Relaxed structures: SrMg2InSn

Films of SrMg2InSn with (100) faces were cut to different thicknesses. Each has the bulk's composition, and bare surfaces. The in-plane lattice was held at the bulk's, and all atoms relaxed.

The (100) surface of SrMg2InSn (I4mm), 4.7 Å film, relaxed in r2SCAN:
10
Lattice="12.625 0 0 0 4.7049 0 0 0 15.3307" pbc="T T F"
In 1.437 2.352 6.418
Mg 3.092 0 6.471
Mg 9.55 0 6.581
Sn 11.171 2.352 6.613
Sr 6.371 2.352 6.845
Sr 0.059 0 8.486
Sn 4.858 0 8.718
Mg 3.237 2.352 8.75
In 7.749 0 8.913
Mg 9.404 2.352 8.86

The (100) surface of SrMg2InSn (I4mm), 4.7 Å film, relaxed in PBEsol:
10
Lattice="12.5931 0 0 0 4.6558 0 0 0 15.3307" pbc="T T F"
In 1.434 2.328 6.385
Mg 3.118 0 6.453
Mg 9.487 0 6.585
Sn 11.143 2.328 6.596
Sr 6.359 2.328 6.89
Sr 0.062 0 8.441
Sn 4.846 0 8.735
Mg 3.19 2.328 8.746
In 7.731 0 8.946
Mg 9.415 2.328 8.878

The (100) surface of SrMg2InSn (I4mm), 7.0 Å film, relaxed in r2SCAN:
15
Lattice="12.625 0 0 0 4.7049 0 0 0 17.6613" pbc="T T F"
Sn 11.15 2.352 6.298
Mg 9.625 0 6.39
In 1.285 2.352 6.548
Mg 2.956 0 6.732
Sr 6.496 2.352 6.748
Sn 4.989 0 8.831
In 7.931 0 8.831
Sr 12.393 0 8.831
Mg 3.163 2.352 8.831
Mg 9.674 2.352 8.831
Mg 2.956 0 10.929
Sr 6.496 2.352 10.914
In 1.285 2.352 11.114
Mg 9.625 0 11.271
Sn 11.15 2.352 11.364

The (100) surface of SrMg2InSn (I4mm), 7.0 Å film, relaxed in PBEsol:
15
Lattice="12.5931 0 0 0 4.6558 0 0 0 17.6613" pbc="T T F"
Sn 11.125 2.328 6.284
Mg 9.579 0 6.415
In 1.276 2.328 6.58
Mg 2.966 0 6.714
Sr 6.476 2.328 6.784
Sn 4.982 0 8.831
In 7.907 0 8.831
Sr 12.363 0 8.831
Mg 3.158 2.328 8.831
Mg 9.666 2.328 8.831
Mg 2.966 0 10.947
Sr 6.476 2.328 10.878
In 1.276 2.328 11.082
Mg 9.579 0 11.247
Sn 11.125 2.328 11.377

The (100) surface of SrMg2InSn (I4mm), 9.3 Å film, relaxed in r2SCAN:
20
Lattice="12.625 0 0 0 4.7049 0 0 0 19.992" pbc="T T F"
Mg 2.999 0 6.498
Mg 9.686 0 6.489
In 1.361 2.352 6.463
Sn 11.211 2.352 6.451
Sr 6.363 2.352 6.752
Sn 4.886 0 8.691
In 7.81 0 8.71
Mg 3.126 2.352 8.826
Mg 9.532 2.352 8.834
Sr 12.579 0 8.886
Sr 6.267 2.352 11.106
Mg 3.22 0 11.158
Mg 9.438 0 11.166
In 1.498 2.352 11.282
Sn 11.199 2.352 11.301
Sr 0.05 0 13.24
Sn 4.898 0 13.541
In 7.673 0 13.529
Mg 3.374 2.352 13.503
Mg 9.312 2.352 13.494

The (100) surface of SrMg2InSn (I4mm), 9.3 Å film, relaxed in PBEsol:
20
Lattice="12.5931 0 0 0 4.6558 0 0 0 19.992" pbc="T T F"
Mg 3.011 0 6.516
Mg 9.629 0 6.509
In 1.359 2.328 6.479
Sn 11.188 2.328 6.454
Sr 6.347 2.328 6.794
Sn 4.886 0 8.716
In 7.783 0 8.736
Mg 3.113 2.328 8.834
Mg 9.518 2.328 8.837
Sr 12.544 0 8.885
Sr 6.247 2.328 11.107
Mg 3.222 0 11.155
Mg 9.409 0 11.158
In 1.487 2.328 11.256
Sn 11.182 2.328 11.276
Sr 0.05 0 13.198
Sn 4.892 0 13.538
In 7.655 0 13.513
Mg 3.332 2.328 13.483
Mg 9.308 2.328 13.476

The (100) surface of SrMg2InSn (I4mm), 11.7 Å film, relaxed in r2SCAN:
25
Lattice="12.625 0 0 0 4.7049 0 0 0 22.3227" pbc="T T F"
Sn 11.191 2.352 6.346
Mg 9.663 0 6.421
In 1.36 2.352 6.43
Mg 3.023 0 6.544
Sr 6.345 2.352 6.778
In 7.836 0 8.716
Sn 4.902 0 8.783
Sr 12.529 0 8.807
Mg 3.131 2.352 8.822
Mg 9.576 2.352 8.77
Mg 3.143 0 11.161
Mg 9.495 0 11.161
In 1.408 2.352 11.161
Sr 6.35 2.352 11.161
Sn 11.222 2.352 11.161
Sn 4.902 0 13.54
Sr 12.529 0 13.515
Mg 3.131 2.352 13.501
In 7.836 0 13.607
Mg 9.576 2.352 13.552
Sr 6.345 2.352 15.544
Mg 3.023 0 15.779
Mg 9.663 0 15.901
In 1.36 2.352 15.893
Sn 11.191 2.352 15.977

The (100) surface of SrMg2InSn (I4mm), 11.7 Å film, relaxed in PBEsol:
25
Lattice="12.5931 0 0 0 4.6558 0 0 0 22.3227" pbc="T T F"
Sn 11.169 2.328 6.373
Mg 9.608 0 6.454
In 1.355 2.328 6.462
Mg 3.04 0 6.566
Sr 6.328 2.328 6.825
Sn 4.903 0 8.812
In 7.809 0 8.75
Sr 12.49 0 8.819
Mg 3.121 2.328 8.843
Mg 9.557 2.328 8.789
Mg 3.14 0 11.161
Mg 9.466 0 11.161
In 1.396 2.328 11.161
Sr 6.329 2.328 11.161
Sn 11.205 2.328 11.161
Sn 4.903 0 13.511
Sr 12.49 0 13.503
Mg 3.121 2.328 13.48
Mg 9.557 2.328 13.534
In 7.809 0 13.573
Sr 6.328 2.328 15.498
Mg 3.04 0 15.757
Mg 9.608 0 15.869
In 1.355 2.328 15.861
Sn 11.169 2.328 15.949
